Crystal record: Rb2MnI4 (I4/mmm)

Rb2MnI4 was derived from Rb2MnCl4 (I4/mmm) by replacing Cl by I.

How was it computed?
VASP relaxed the cell in PBEsol, with PBE PAW potentials (Mn_pv, Rb_sv, I), a 500 eV cutoff, Gaussian smearing of 0.1 eV. That geometry also served for the hybrid HSE06 (VASP). A copy was also relaxed with the machine-learned potential MACE-MPA-0.

Computing times, on virtual CPUs of a shared Intel Xeon server
Method | k-points | One run
PBEsol (VASP) | 5×5×5 | not given
rSCAN (Quantum ESPRESSO) | 5×5×5 | 25 min on 16 CPUs
TASK (VASP) | 5×5×5 | not given
HSE06 (VASP) | 3×3×3 | not given
HSE06+BSE (VASP) | 4×4×4 | not given
MACE-MPA-0 | n/a | under 1 s on 1 CPU
PBEsol+DMFT (w2dynamics) | 6×6×6 | not given
One run is the wall time to compute the 7-atom cell from scratch, at fixed geometry with those k-points, plus any analysis of its bands, orbitals and charges, which differs between methods. The time of a method with +BSE in its name includes its semilocal bands and screening, but not the run whose gap it borrows. DMFT's k-points and times are for primitive cells, which can have fewer atoms, and one run covers its bands and all the iterations of its loop.

Spin-orbit coupling is left out of the properties listed below, though the crystal holds I. The formation energy's elemental references include the I2 molecule and antiferromagnetic fcc Mn. Bulk Rb2MnI4 was computed with parallel spins. At its relaxed geometry under PBEsol, one antiparallel start ends about 90 meV per magnetic atom lower, so the moment, gap and stability given are not the ground state's.

Where are the atoms?
data_Rb2MnI4
_symmetry_space_group_name_H-M 'I4/mmm'
_symmetry_Int_Tables_number 139
_cell_length_a 5.685
_cell_length_b 5.685
_cell_length_c 17.916
_cell_angle_alpha 90
_cell_angle_beta 90
_cell_angle_gamma 90
loop_
_atom_site_label
_atom_site_fract_x
_atom_site_fract_y
_atom_site_fract_z
I1 0 0.5 0
I2 0 0 0.1592
Mn1 0 0 0
Rb1 0 0 0.3614

What does the calculation predict?
Property | PBEsol | HSE06 | MACE-MPA-0
Band gap (eV) | 0.45 | 2.81 | n/a
Formation energy (eV/atom) | −1.159 | n/a | −1.192
Spin moment per atom (μB) | 0.71 | 0.71 | n/a
Volume per atom (Å³) | 41.36 | n/a | 45.04

In PBEsol the valence edge is mainly Mn d and I p; the conduction edge is mainly Mn d. Dynamical mean-field theory (PBEsol+DMFT in w2dynamics; U = 6.8 eV and J = 0.76 eV on Mn d; a static U of 3 eV on I p) describes the paramagnet at 600 K. Such results depend on U and J, and a gap is typically 0.6 eV off. The paramagnet is an insulator, whose states are 17% Mn d just below the gap and 1% just above. It has a gap of about 3.1 eV and unscreened d moments of up to 4.8 μB. Excitons were added by the Bethe-Salpeter equation (HSE06+BSE, in VASP), on r2SCAN bands moved rigidly to the gap of HSE06. In tests, such excitons' binding energies lay 10 to 90% above those of published calculations. The ions are held still. In a polar crystal their screening weakens the real binding, at times severalfold if it is well under 1 eV. In a magnet the binding energy is rough, and excitons that flip a spin are left out. The equation's k-mesh and limited bands can put its refractive index 5% off, or 10% near the absorption edge. HSE06's gap is often 1 to 3 eV too narrow in a wide-gap crystal, and about 1 eV in a thin film, which puts the excitons too low by as much, and an index up to 15% too high. In HSE06+BSE, the lowest direct exciton's binding energy is 0.89 eV, the lowest bright exciton's energy is 3.34 eV and the mean refractive index at 589 nm is 2.05. The binding energy counts from the smallest direct gap, and that exciton is dark or weak.

What is known of its stability?
At 0 K, PBEsol finds no imaginary vibration at the zone centre, though MACE-MPA-0 finds a vibration that is very soft or unstable.